Crystal record: NbTi2WN4 (P-6m2)

This crystal was derived from NbV2WN4 (P-6m2; itself made from NbN by substitution) by replacing V by Ti.

How was it computed?
The geometry is from PBEsol (420 eV cutoff) under symmetry constraints. Values from the machine-learned potential MACE-MPA-0 follow a separate relaxation.

Computing times, on virtual CPUs of a shared Intel Xeon (Granite Rapids) server
Method | k-points | Work | Runs | Total CPU time
PBEsol | 16×16×4 | 4 cells of 8 atoms, relaxed, some with phonons, elastic constants and resistivity | 132 | 22 h
r2SCAN | 16×16×4 | 4 cells of 8 atoms, relaxed, some with phonons and elastic constants | 75 | 4.8 h
MACE-MPA-0 | n/a | 4 cells of 8 atoms, relaxed, some with phonons and elastic constants | 121 | 1.2 min
This crystal was computed as one of a series. A total includes any relaxation, mostly from another method's geometry, and further runs for band edges, spin states, other properties or references, whose cells and meshes can differ.

The resistivity is only the part that phonons cause in a perfect, ordered crystal, by the Boltzmann equation with harmonic phonons and no thermal expansion. In tests, half of 39 compounds measured 1.2 to 2 times PBEsol's, in part from their defects. A third measured more, carbides often several times as much, and a few somewhat less. Spin-orbit coupling is left out, and can matter with W: in tests with Ta, W, Re, Ir and Pt, leaving it out put the resistivity 4 to 36% low. The mean over directions is the inverse of the mean conductivity, and is near a polycrystal's value.

Where are the atoms?
{"space_group": "P-6m2 (No. 187)", "abc_angstrom": [2.872, 2.872, 11.102], "angles": [90, 90, 120], "sites": [["N", "2h", 0.3333, 0.6667, 0.1283], ["N", "2h", 0.3333, 0.6667, 0.3798], ["Ti", "2i", 0.6667, 0.3333, 0.2486], ["Nb", "1e", 0.6667, 0.3333, 0], ["W", "1f", 0.6667, 0.3333, 0.5]]}

What does the calculation predict?
Property | Method and value
Formation energy (eV/atom) | PBEsol gives −1.329, MACE-MPA-0 gives −1.114
Volume per atom (Å³) | PBEsol gives 9.91, MACE-MPA-0 gives 10.04
Resistivity from phonons at 300 K (mean over directions), in μΩ cm | PBEsol gives 36.5
Bulk modulus (GPa) | PBEsol gives 319, MACE-MPA-0 gives 350

It has no band gap in PBEsol, and the states at the Fermi level are mainly Ti d.

What is known of its stability?
At 0 K, PBEsol finds no imaginary vibration in a supercell of 144 atoms.